Crystal record: HfZrV2O8 (Pm)

This crystal was derived from HfTiO4 (Pmc21; itself made from TiO2 by substitution) by replacing 50% of the Hf by Zr in an ordered pattern, then replacing Ti by V.

How was it computed?
The geometry is from PBEsol (VASP, 520 eV cutoff) under symmetry constraints. Single-point runs followed with r2SCAN (VASP). Values from the machine-learned potential PET-OMat-S follow a separate relaxation.

Computing times, on virtual CPUs of a shared server
Method | k-points | One run
PBEsol (VASP) | 6×9×4 | 3.6 min on 8 CPUs
r2SCAN (VASP) | 6×9×4 | 12 min on 12 CPUs
PET-OMat-S | n/a | under 1 s on 1 CPU
One run is the wall time to compute the 12-atom cell from scratch, at fixed geometry with those k-points, plus any analysis of its bands, orbitals and charges, which differs between methods.

The density of states is a broadened average over interpolated bands, and can be 20% or more from the value at the Fermi level itself. PBEsol often misses the gap of magnetic compounds like this one. The spins were started parallel, and another order may lie lower.

What does the calculation predict?
Property | Method and value
Formation energy (eV/atom) | PBEsol gives −2.872
Spin moment per atom (μB) | PBEsol gives 0.17, r2SCAN gives 0.17
Volume per atom (Å³) | PBEsol gives 17.35, PET-OMat-S gives 18.70
Bulk modulus (GPa) | PET-OMat-S gives 65
Density of states within 0.4 eV of E_F (states/eV per atom) | PBEsol gives 0.23, r2SCAN gives 0.14

It has no band gap in PBEsol, and the states at the Fermi level are mainly V d.

What is known of its stability?
At 0 K, PET-OMat-S finds no imaginary vibration in a supercell of 48 atoms.

Where are the atoms?
The crystal is monoclinic (Pm). Its primitive cell in extended XYZ format, in Å:
12
Lattice="0 -0.001 -5.8836 3.8396 0 0 0 -9.2141 -0.0014" pbc="T T T"
O 0 -2.876 -2.687
O 1.92 -4.192 -4.853
O 0 -0.062 -1.314
O 1.92 -1.345 -2.921
O 0 -6.319 -5.669
O 1.92 -5.059 -1.905
O 0 -9.143 -4.258
O 1.92 -7.853 -5.854
V 0 -0.958 -2.798
V 0 -8.249 -5.743
Zr 1.92 -3.468 -3.065
Hf 1.92 -5.767 -0.126